Relaxed structures: MoF6

In MoF6 at 6 GPa, every Mo atom was replaced by Se or Te. Each began in the structure of MoF6, and the atoms and the lattice relaxed at 6 GPa within its symmetry.

MoF6 (Im-3m), at 6 GPa, relaxed in LDA (ABINIT):
{"group": "Im-3m", "cell": {"a": 5.825}, "sites": [["F", "12e", 0, 0, 0.3099], ["Mo", "2a", 0, 0, 0]]}

MoF6 (Im-3m), at 6 GPa, relaxed in vdW-DF2 (VASP):
{"group": "Im-3m", "cell": {"a": 5.981}, "sites": [["F", "12e", 0, 0, 0.3103], ["Mo", "2a", 0, 0, 0]]}

SeF6 (Im-3m), at 6 GPa, relaxed in LDA (ABINIT):
{"group": "Im-3m", "cell": {"a": 5.536}, "sites": [["F", "12e", 0, 0, 0.3044], ["Se", "2a", 0, 0, 0]]}

SeF6 (Im-3m), at 6 GPa, relaxed in vdW-DF2 (VASP):
{"group": "Im-3m", "cell": {"a": 5.715}, "sites": [["F", "12e", 0, 0, 0.3065], ["Se", "2a", 0, 0, 0]]}

TeF6 (Im-3m), at 6 GPa, relaxed in rev-vdW-DF2 (Quantum ESPRESSO):
{"group": "Im-3m", "cell": {"a": 6.0}, "sites": [["F", "12e", 0, 0, 0.3169], ["Te", "2a", 0, 0, 0]]}

TeF6 (Im-3m), at 6 GPa, relaxed in LDA (ABINIT):
{"group": "Im-3m", "cell": {"a": 5.821}, "sites": [["F", "12e", 0, 0, 0.3143], ["Te", "2a", 0, 0, 0]]}

TeF6 (Im-3m), at 6 GPa, relaxed in vdW-DF2 (VASP):
{"group": "Im-3m", "cell": {"a": 5.959}, "sites": [["F", "12e", 0, 0, 0.3136], ["Te", "2a", 0, 0, 0]]}
